Relaxed structures from a DFT study of In2O3 (Ia-3) with Y on 6.25% of the In sites (1.9×10²¹ cm⁻³); periodic array of neutral dopants, site beside 6 O, at the undoped r2SCAN lattice

They can include metastable forms, forms that only their symmetry keeps from distorting, and reference structures, such as a clean host or a free molecule. Many lattices were held, and may come from another functional.

A doped cell (In15YO24), relaxed in r2SCAN on the undoped crystal's lattice:
{"group": "C2", "cell": {"a": 14.364, "b": 10.157, "c": 10.157, "beta": 135.0}, "sites": [["In", "2a", 0, 0.4664, 0], ["In", "2b", 0, 0.0337, 0.5], ["In", "2b", 0, 0.5334, 0.5], ["In", "4c", 0.0339, 0.2516, 0.783], ["In", "4c", 0.0345, 0.7486, 0.286], ["In", "4c", 0.2484, 0.5012, 0.9658], ["In", "4c", 0.2486, 0.7522, 0.7503], ["In", "4c", 0.2488, 0.2485, 0.7494], ["In", "4c", 0.249, 0.4993, 0.4645], ["O", "4c", 0.1095, 0.6183, 0.2048], ["O", "4c", 0.1096, 0.3818, 0.7046], ["O", "4c", 0.1096, 0.882, 0.5146], ["O", "4c", 0.1129, 0.1228, 0.0148], ["O", "4c", 0.1162, 0.6535, 0.7552], ["O", "4c", 0.1177, 0.1536, 0.4768], ["O", "4c", 0.1179, 0.3451, 0.2574], ["O", "4c", 0.1219, 0.8433, 0.9757], ["O", "4c", 0.1535, 0.3931, 0.0218], ["O", "4c", 0.1538, 0.1093, 0.7852], ["O", "4c", 0.1562, 0.6094, 0.5246], ["O", "4c", 0.1577, 0.8865, 0.2918], ["Y", "2a", 0, 0.9662, 0]]}

A doped cell (In15YO24), relaxed in r2SCAN on the undoped crystal's lattice:
{"group": "R-3", "cell": {"a": 14.364, "c": 8.796}, "sites": [["In", "9e", 0, 0.5, 0], ["In", "18f", 0.01, 0.7702, 0.0238], ["In", "18f", 0.0729, 0.179, 0.6427], ["O", "18f", 0.0011, 0.7277, 0.2656], ["O", "18f", 0.0097, 0.4829, 0.7561], ["O", "18f", 0.0639, 0.1634, 0.3908], ["O", "18f", 0.0746, 0.9146, 0.88], ["Y", "3a", 0, 0, 0]]}
